Relaxed structures: TiBr2Cl

In TiBr2Cl, every Ti atom was replaced by V or Mn. Each began in the structure of TiBr2Cl, and the atoms and the lattice relaxed within its symmetry.

TiBr2Cl (Ama2), spin-polarized, relaxed in r2SCAN+rVV10 (our DFT code):
{"group": "Ama2", "cell": {"a": 5.816, "b": 6.544, "c": 11.174}, "sites": [["Br", "4b", 0.25, 0.3208, 0.9938], ["Br", "4b", 0.25, 0.3393, 0.6587], ["Cl", "4b", 0.25, 0.3581, 0.3458], ["Ti", "4a", 0, 0, 0.997]]}

TiBr2Cl (Ama2), spin-polarized, relaxed in LDA (SIESTA):
{"group": "Ama2", "cell": {"a": 5.678, "b": 6.195, "c": 10.573}, "sites": [["Br", "4b", 0.25, 0.3303, 0.6658], ["Br", "4b", 0.25, 0.3357, 0.9933], ["Cl", "4b", 0.25, 0.3508, 0.3389], ["Ti", "4a", 0, 0, 0.9974]]}

VBr2Cl (Ama2), spin-polarized, relaxed in rVV10 (our DFT code):
{"group": "Ama2", "cell": {"a": 6.088, "b": 6.375, "c": 10.873}, "sites": [["Br", "4b", 0.25, 0.3211, 0.9955], ["Br", "4b", 0.25, 0.3422, 0.6579], ["Cl", "4b", 0.25, 0.3567, 0.3464], ["V", "4a", 0, 0, 0.9954]]}

VBr2Cl (Ama2), spin-polarized, relaxed in LDA (SIESTA):
{"group": "Ama2", "cell": {"a": 5.778, "b": 6.053, "c": 10.341}, "sites": [["Br", "4b", 0.25, 0.3303, 0.9955], ["Br", "4b", 0.25, 0.3366, 0.6624], ["Cl", "4b", 0.25, 0.3513, 0.3417], ["V", "4a", 0, 0, 0.9957]]}

MnBr2Cl (Ama2), spin-polarized, unstable to distortion according to a learned potential, relaxed in rVV10 (our DFT code):
{"group": "Ama2", "cell": {"a": 6.12, "b": 6.331, "c": 10.793}, "sites": [["Br", "4b", 0.25, 0.3254, 0.9959], ["Br", "4b", 0.25, 0.3433, 0.6601], ["Cl", "4b", 0.25, 0.3554, 0.3446], ["Mn", "4a", 0, 0, 0.9947]]}

MnBr2Cl (Ama2), spin-polarized, unstable to distortion according to a learned potential, relaxed in LDA (SIESTA):
{"group": "Ama2", "cell": {"a": 5.614, "b": 6.023, "c": 10.274}, "sites": [["Br", "4b", 0.25, 0.3345, 0.9956], ["Br", "4b", 0.25, 0.338, 0.6642], ["Cl", "4b", 0.25, 0.3512, 0.34], ["Mn", "4a", 0, 0, 0.9955]]}

VBr2Cl (Ama2), held on the lattice of TiBr2Cl, spin-polarized, relaxed in r2SCAN+rVV10 (our DFT code):
{"group": "Ama2", "cell": {"a": 5.816, "b": 6.544, "c": 11.174}, "sites": [["Br", "4b", 0.25, 0.3151, 0.9943], ["Br", "4b", 0.25, 0.3433, 0.653], ["Cl", "4b", 0.25, 0.358, 0.352], ["V", "4a", 0, 0, 0.996]]}

VBr2Cl (Ama2), held on the lattice of TiBr2Cl, spin-polarized, relaxed in rVV10 (our DFT code):
{"group": "Ama2", "cell": {"a": 5.884, "b": 6.529, "c": 11.116}, "sites": [["Br", "4b", 0.25, 0.3176, 0.9947], ["Br", "4b", 0.25, 0.3427, 0.6567], ["Cl", "4b", 0.25, 0.3589, 0.3481], ["V", "4a", 0, 0, 0.9958]]}

VBr2Cl (Ama2), held on the lattice of TiBr2Cl, spin-polarized, relaxed in LDA (SIESTA):
{"group": "Ama2", "cell": {"a": 5.679, "b": 6.193, "c": 10.573}, "sites": [["Br", "4b", 0.25, 0.3257, 0.9945], ["Br", "4b", 0.25, 0.3378, 0.6604], ["Cl", "4b", 0.25, 0.3544, 0.3442], ["V", "4a", 0, 0, 0.9961]]}
